Relaxed structures: TiMo2Co2Si3

Hydrostatic pressure was applied to TiMo2Co2Si3. The atoms and the lattice relaxed at each pressure.

TiMo2Co2Si3 (Cmcm), at 2 GPa, relaxed in PBE (GPAW):
{"group": "Cmcm", "cell": {"a": 3.501, "b": 9.924, "c": 12.128}, "sites": [["Co", "8f", 0, 0.2248, 0.59], ["Mo", "8f", 0, 0.0543, 0.1201], ["Si", "4c", 0, 0.3471, 0.75], ["Si", "8f", 0, 0.3904, 0.0371], ["Ti", "4c", 0, 0.3612, 0.25]]}

TiMo2Co2Si3 (Cmcm), at 4 GPa, relaxed in PBE (GPAW):
{"group": "Cmcm", "cell": {"a": 3.492, "b": 9.89, "c": 12.095}, "sites": [["Co", "8f", 0, 0.2248, 0.5901], ["Mo", "8f", 0, 0.0544, 0.1201], ["Si", "4c", 0, 0.3472, 0.75], ["Si", "8f", 0, 0.3904, 0.0371], ["Ti", "4c", 0, 0.3611, 0.25]]}

TiMo2Co2Si3 (Cmcm), at 6 GPa, relaxed in PBE (GPAW):
{"group": "Cmcm", "cell": {"a": 3.483, "b": 9.858, "c": 12.059}, "sites": [["Co", "8f", 0, 0.2248, 0.59], ["Mo", "8f", 0, 0.0546, 0.1202], ["Si", "4c", 0, 0.347, 0.75], ["Si", "8f", 0, 0.3905, 0.0372], ["Ti", "4c", 0, 0.3612, 0.25]]}
